Relaxed structures: MgZnSn2As4

In MgZnSn2As4, one Mg atom in 5 was replaced by Ga, In or Bi. All runs used one cell of 40 atoms, in which the atoms and the lattice relaxed.

Ga substituting for Mg in MgZnSn2As4 (I-4), 1 in 5, relaxed in r2SCAN:
{"group": "I-4", "cell": {"a": 13.321, "c": 11.925}, "sites": [["As", "8g", 0.0432, 0.154, 0.6275], ["As", "8g", 0.0499, 0.6433, 0.3694], ["As", "8g", 0.0528, 0.6561, 0.8723], ["As", "8g", 0.0552, 0.1414, 0.123], ["As", "8g", 0.2422, 0.7565, 0.6316], ["Ga", "2a", 0, 0, 0], ["Mg", "8g", 0.098, 0.3015, 0.4981], ["Sn", "2b", 0, 0, 0.5], ["Sn", "2d", 0, 0.5, 0.75], ["Sn", "8g", 0.1017, 0.8017, 0.2493], ["Sn", "8g", 0.1024, 0.299, 0.9966], ["Zn", "2c", 0, 0.5, 0.25], ["Zn", "8g", 0.0964, 0.8002, 0.7526]]}

Ga substituting for Mg in MgZnSn2As4 (I-4), 1 in 5, relaxed in PBEsol:
{"group": "I-4", "cell": {"a": 13.275, "c": 11.9}, "sites": [["As", "8g", 0.0427, 0.1544, 0.628], ["As", "8g", 0.0497, 0.6428, 0.3686], ["As", "8g", 0.053, 0.6567, 0.872], ["As", "8g", 0.0558, 0.1412, 0.1232], ["As", "8g", 0.2413, 0.7574, 0.6322], ["Ga", "2a", 0, 0, 0], ["Mg", "8g", 0.0978, 0.3016, 0.498], ["Sn", "2b", 0, 0, 0.5], ["Sn", "2d", 0, 0.5, 0.75], ["Sn", "8g", 0.1017, 0.8018, 0.2488], ["Sn", "8g", 0.1027, 0.299, 0.9965], ["Zn", "2c", 0, 0.5, 0.25], ["Zn", "8g", 0.0962, 0.8005, 0.753]]}

Ga substituting for Mg in MgZnSn2As4 (I-4), 1 in 5, relaxed in HSE06:
{"group": "I-4", "cell": {"a": 13.339, "c": 11.952}, "sites": [["As", "8g", 0.044, 0.1532, 0.6274], ["As", "8g", 0.0504, 0.6444, 0.3695], ["As", "8g", 0.052, 0.6551, 0.8727], ["As", "8g", 0.0541, 0.1421, 0.1229], ["As", "8g", 0.243, 0.7557, 0.6309], ["Ga", "2a", 0, 0, 0], ["Mg", "8g", 0.098, 0.3013, 0.4982], ["Sn", "2b", 0, 0, 0.5], ["Sn", "2d", 0, 0.5, 0.75], ["Sn", "8g", 0.1018, 0.8018, 0.2492], ["Sn", "8g", 0.1023, 0.2991, 0.997], ["Zn", "2c", 0, 0.5, 0.25], ["Zn", "8g", 0.0966, 0.8, 0.7525]]}

In substituting for Mg in MgZnSn2As4 (I-4), 1 in 5, relaxed in r2SCAN:
{"group": "I-4", "cell": {"a": 13.382, "c": 11.95}, "sites": [["As", "8g", 0.0433, 0.1535, 0.6276], ["As", "8g", 0.0477, 0.643, 0.3707], ["As", "8g", 0.0535, 0.656, 0.8716], ["As", "8g", 0.0579, 0.1494, 0.1306], ["As", "8g", 0.2428, 0.7544, 0.6295], ["In", "2a", 0, 0, 0], ["Mg", "8g", 0.0992, 0.3004, 0.499], ["Sn", "2b", 0, 0, 0.5], ["Sn", "2d", 0, 0.5, 0.75], ["Sn", "8g", 0.1009, 0.3014, 0.9973], ["Sn", "8g", 0.1023, 0.8001, 0.2514], ["Zn", "2c", 0, 0.5, 0.25], ["Zn", "8g", 0.0975, 0.7979, 0.7494]]}

In substituting for Mg in MgZnSn2As4 (I-4), 1 in 5, relaxed in PBEsol:
{"group": "I-4", "cell": {"a": 13.334, "c": 11.924}, "sites": [["As", "8g", 0.0428, 0.1538, 0.6281], ["As", "8g", 0.0474, 0.6424, 0.3699], ["As", "8g", 0.0538, 0.6565, 0.8713], ["As", "8g", 0.0586, 0.149, 0.1308], ["As", "8g", 0.2419, 0.7551, 0.6302], ["In", "2a", 0, 0, 0], ["Mg", "8g", 0.099, 0.3005, 0.4989], ["Sn", "2b", 0, 0, 0.5], ["Sn", "2d", 0, 0.5, 0.75], ["Sn", "8g", 0.1011, 0.3014, 0.9973], ["Sn", "8g", 0.1023, 0.8001, 0.251], ["Zn", "2c", 0, 0.5, 0.25], ["Zn", "8g", 0.0973, 0.7981, 0.7497]]}

In substituting for Mg in MgZnSn2As4 (I-4), 1 in 5, relaxed in HSE06:
{"group": "I-4", "cell": {"a": 13.398, "c": 11.976}, "sites": [["As", "8g", 0.0442, 0.1527, 0.6275], ["As", "8g", 0.0484, 0.6441, 0.3707], ["As", "8g", 0.0528, 0.6549, 0.872], ["As", "8g", 0.0567, 0.1499, 0.1301], ["As", "8g", 0.2436, 0.7537, 0.6292], ["In", "2a", 0, 0, 0], ["Mg", "8g", 0.0992, 0.3003, 0.499], ["Sn", "2b", 0, 0, 0.5], ["Sn", "2d", 0, 0.5, 0.75], ["Sn", "8g", 0.1009, 0.3014, 0.9975], ["Sn", "8g", 0.1024, 0.8001, 0.2512], ["Zn", "2c", 0, 0.5, 0.25], ["Zn", "8g", 0.0976, 0.7979, 0.7496]]}

Bi substituting for Mg in MgZnSn2As4 (I-4), 1 in 5, relaxed in r2SCAN:
{"group": "I-4", "cell": {"a": 13.456, "c": 11.987}, "sites": [["As", "8g", 0.044, 0.1526, 0.6276], ["As", "8g", 0.0457, 0.6422, 0.3726], ["As", "8g", 0.0546, 0.6557, 0.8708], ["As", "8g", 0.061, 0.1594, 0.1415], ["As", "8g", 0.243, 0.7519, 0.6273], ["Bi", "2a", 0, 0, 0], ["Mg", "8g", 0.1005, 0.299, 0.4996], ["Sn", "2b", 0, 0, 0.5], ["Sn", "2d", 0, 0.5, 0.75], ["Sn", "8g", 0.0987, 0.3035, 0.9981], ["Sn", "8g", 0.1033, 0.7975, 0.2541], ["Zn", "2c", 0, 0.5, 0.25], ["Zn", "8g", 0.0979, 0.7947, 0.7452]]}

Bi substituting for Mg in MgZnSn2As4 (I-4), 1 in 5, relaxed in PBEsol:
{"group": "I-4", "cell": {"a": 13.405, "c": 11.96}, "sites": [["As", "8g", 0.0435, 0.1531, 0.6279], ["As", "8g", 0.0455, 0.6415, 0.3718], ["As", "8g", 0.055, 0.6561, 0.8707], ["As", "8g", 0.0616, 0.1587, 0.1419], ["As", "8g", 0.2421, 0.7527, 0.6282], ["Bi", "2a", 0, 0, 0], ["Mg", "8g", 0.1003, 0.2991, 0.4992], ["Sn", "2b", 0, 0, 0.5], ["Sn", "2d", 0, 0.5, 0.75], ["Sn", "8g", 0.0989, 0.3032, 0.9981], ["Sn", "8g", 0.1035, 0.7976, 0.254], ["Zn", "2c", 0, 0.5, 0.25], ["Zn", "8g", 0.0973, 0.7946, 0.7456]]}

Bi substituting for Mg in MgZnSn2As4 (I-4), 1 in 5, relaxed in HSE06:
{"group": "I-4", "cell": {"a": 13.475, "c": 12.003}, "sites": [["As", "8g", 0.0446, 0.1519, 0.6272], ["As", "8g", 0.0464, 0.6432, 0.3728], ["As", "8g", 0.0537, 0.655, 0.8709], ["As", "8g", 0.0599, 0.1603, 0.1402], ["As", "8g", 0.2441, 0.7514, 0.6273], ["Bi", "2a", 0, 0, 0], ["Mg", "8g", 0.1006, 0.2992, 0.4997], ["Sn", "2b", 0, 0, 0.5], ["Sn", "2d", 0, 0.5, 0.75], ["Sn", "8g", 0.099, 0.3037, 0.9978], ["Sn", "8g", 0.1032, 0.7978, 0.2542], ["Zn", "2c", 0, 0.5, 0.25], ["Zn", "8g", 0.098, 0.7952, 0.7453]]}
